Monoclinic Ni2CuAl3 from first principles

The starting structure is that of Al (Fm-3m), with 1/3 of the Al replaced by Ni and 1/6 of the Al replaced by Cu in one ordered arrangement.

How was it computed?
We optimised the atoms and lattice with plane-wave PBEsol in VASP, keeping the symmetry. For comparison we relaxed it with the machine-learned potential MACE-MPA-0.

Computing times, on virtual CPUs of a shared server
Method | k-points | One run
PBEsol (VASP) | 8×13×6 | 2.8 min on 2 CPUs
SCAN (VASP) | 8×13×6 | 9 min on 8 CPUs
MACE-MPA-0 | n/a | under 1 s on 1 CPU
One run is the wall time to compute the 6-atom cell from scratch, at fixed geometry with those k-points, plus any analysis of its bands, orbitals and charges, which differs between methods.

The density of states is a broadened average over interpolated bands, and can be 20% or more from the value at the Fermi level itself. The properties listed below are for a state with no moment on Ni.

Where are the atoms?
The crystal is monoclinic (Pm). Its primitive cell in POSCAR format:
Ni2CuAl3
1.0
0 0.1263 4.4121
2.7881 0 0
0 6.1517 0.0935
Al Ni Cu
3 2 1
Direct
0.1763 0.5 0.6926
0.3424 0 0.3069
0.8301 0.5 0.3408
0.5077 0.5 0.0023
0.6622 0 0.6539
0.9813 0 0.0034

What does the calculation predict?
Formation energy (eV/atom): PBEsol gives −0.263, MACE-MPA-0 gives −0.274
Volume per atom (Å³): PBEsol gives 12.61, MACE-MPA-0 gives 12.91
Bulk modulus (GPa): MACE-MPA-0 gives 129
Density of states at E_F (states/eV per atom): PBEsol gives 0.42

It has no band gap in PBEsol. The force field EAM disagrees on the bulk modulus, giving 81 GPa.

What is known of its stability?
At 0 K, MACE-MPA-0 finds no imaginary vibration in a supercell of 24 atoms.